Relaxed structures: CsF

One point defect at a time was put into CsF: Cs vacancy; F interstitial. The perfect cell has 32 atoms. Its lattice was held, and the atoms relaxed.

A neutral Cs vacancy in CsF (Fm-3m), 32-atom cell, spin-polarized, relaxed in r2SCAN (VASP):
31
Lattice="-6.0139 6.0139 6.0139 -6.0139 -6.0139 -6.0139 -6.0139 -6.0139 6.0139" pbc="T T T"
F -6.012 -6.012 -2.837
F -9.022 -6.017 -0.007
Cs -9.067 -2.962 -0.005
F -6.012 -3.011 -0.004
Cs -2.958 -2.959 -0.005
F -8.844 -0.006 -0.001
Cs -12.028 -9.068 2.956
F -12.028 -6.012 3.004
Cs -8.974 -6.016 3.05
Cs -6.014 -3.056 3.05
Cs -12.027 -2.959 2.953
F -9.02 -3.008 3.002
Cs -9.067 -0.002 2.956
F -6.012 -0.002 3.004
Cs -2.958 -0.001 2.953
Cs -12.026 -6.016 6.01
F -9.194 -6.013 6.007
Cs -15.083 -3.059 6.01
Cs -8.974 -3.056 6.009
F -12.028 -3.011 6.006
F -6.016 -2.83 6.012
Cs -12.028 -0.003 6.007
F -9.022 0 6.011
Cs -6.014 0 6.01
F -6.012 2.83 6.006
F -12.03 -0.004 8.838
F -15.035 -3.008 9.015
F -9.021 -3.008 9.016
F -9.022 3.005 9.017
Cs -12.028 -2.963 9.062
Cs -9.069 -0.002 9.066

A neutral F interstitial in CsF (Fm-3m), 32-atom cell, spin-polarized, relaxed in r2SCAN (VASP):
{"group": "I-43m", "cell": {"a": 12.028}, "sites": [["Cs", "8c", 0.1296, 0.1296, 0.8704], ["Cs", "24g", 0.1229, 0.3749, 0.6251], ["F", "2a", 0, 0, 0], ["F", "8c", 0.1359, 0.1359, 0.1359], ["F", "24g", 0.1225, 0.3755, 0.3755]]}

A neutral F interstitial in CsF (Fm-3m), 32-atom cell, spin-polarized, relaxed in PBEsol (GPAW):
{"group": "I-43m", "cell": {"a": 11.923}, "sites": [["Cs", "8c", 0.1288, 0.1288, 0.8712], ["Cs", "24g", 0.1226, 0.3745, 0.6255], ["F", "2a", 0, 0, 0], ["F", "8c", 0.139, 0.139, 0.139], ["F", "24g", 0.1237, 0.376, 0.376]]}
